Relaxed structures: W3Mo5N8

In W3Mo5N8, one W atom in 6 (site 1 of 3) was replaced by V or Mn. All runs used one cell of 32 atoms, in which the atoms and the lattice relaxed.

W3Mo5N8 (Cm), relaxed in PBE:
{"group": "Cm", "cell": {"a": 9.967, "b": 5.733, "c": 5.7, "beta": 90.0}, "sites": [["Mo", "2a", 0.4925, 0.5, 0.5122], ["Mo", "4b", 0.242, 0.2622, 0.0083], ["Mo", "4b", 0.2584, 0.2366, 0.5082], ["N", "2a", 0.1644, 0.5, 0.28], ["N", "2a", 0.1653, 0, 0.26], ["N", "2a", 0.3346, 0.5, 0.7614], ["N", "2a", 0.3359, 0, 0.7788], ["N", "4b", 0.0814, 0.2516, 0.7489], ["N", "4b", 0.4181, 0.2485, 0.2471], ["W", "2a", 0.0074, 0, 0.0119], ["W", "2a", 0.0107, 0.5, 0.0084], ["W", "2a", 0.4894, 0, 0.5084]]}

V substituting for W (site 1 of 3) in W3Mo5N8 (Cm), 1 in 6, relaxed in PBE:
32
Lattice="0 -5.7251 0 4.978 2.8625 0.0025 0.0056 0 11.327" pbc="T T T"
Mo 2.408 -4.229 0.048
W 0.111 -2.863 0.048
Mo 2.408 -1.496 0.048
W 0.074 0 0.063
N 4.163 -1.419 1.416
N 4.163 1.419 1.416
N 1.644 0 1.484
N 1.634 -2.863 1.591
Mo 4.91 -2.863 2.907
Mo 2.567 -1.351 2.894
W 4.866 0 2.928
Mo 2.567 1.351 2.894
N 0.801 -4.27 4.281
N 3.332 -2.863 4.328
N 0.801 -1.455 4.281
N 3.346 0 4.423
Mo 2.407 -4.225 5.714
V 0.139 -2.863 5.713
Mo 2.407 -1.5 5.714
W 0.079 0 5.723
N 4.178 -1.416 7.039
N 4.178 1.416 7.039
N 1.648 0 7.134
N 1.63 -2.863 7.21
Mo 4.904 -2.863 8.548
Mo 2.581 -1.366 8.529
W 4.876 0 8.499
Mo 2.581 1.366 8.529
N 0.817 -4.28 9.896
N 0.817 -1.445 9.896
N 3.336 -2.863 9.977
N 3.354 0 10.06

Mn substituting for W (site 1 of 3) in W3Mo5N8 (Cm), 1 in 6, relaxed in PBE (doubtful):
32
Lattice="0 -5.7193 0 4.9655 2.8597 0.0058 0.0131 0 11.331" pbc="T T T"
Mo 2.417 -1.353 0.038
W 0.101 0 0.037
Mo 2.417 1.353 0.038
W 0.043 -2.86 0.089
N 4.15 -1.422 1.425
N 4.15 1.422 1.425
N 1.632 -2.86 1.462
N 1.645 0 1.576
Mo 2.541 -4.207 2.887
Mo 4.87 -2.86 2.887
Mo 2.541 -1.512 2.887
W 4.913 0 2.987
N 0.805 -4.264 4.292
N 0.805 -1.455 4.292
N 3.327 0 4.309
N 3.326 -2.86 4.442
Mo 2.402 -1.336 5.709
W 0.121 0 5.707
Mo 2.402 1.336 5.709
Mn 0.098 -2.86 5.841
N 4.17 -1.419 7.029
N 4.17 1.419 7.029
N 1.661 -2.86 7.085
N 1.655 0 7.245
Mo 2.563 -4.213 8.525
Mo 4.877 -2.86 8.528
Mo 2.563 -1.506 8.525
W 4.941 0 8.546
N 0.815 -4.269 9.906
N 0.815 -1.45 9.906
N 3.36 0 9.944
N 3.337 -2.86 10.073
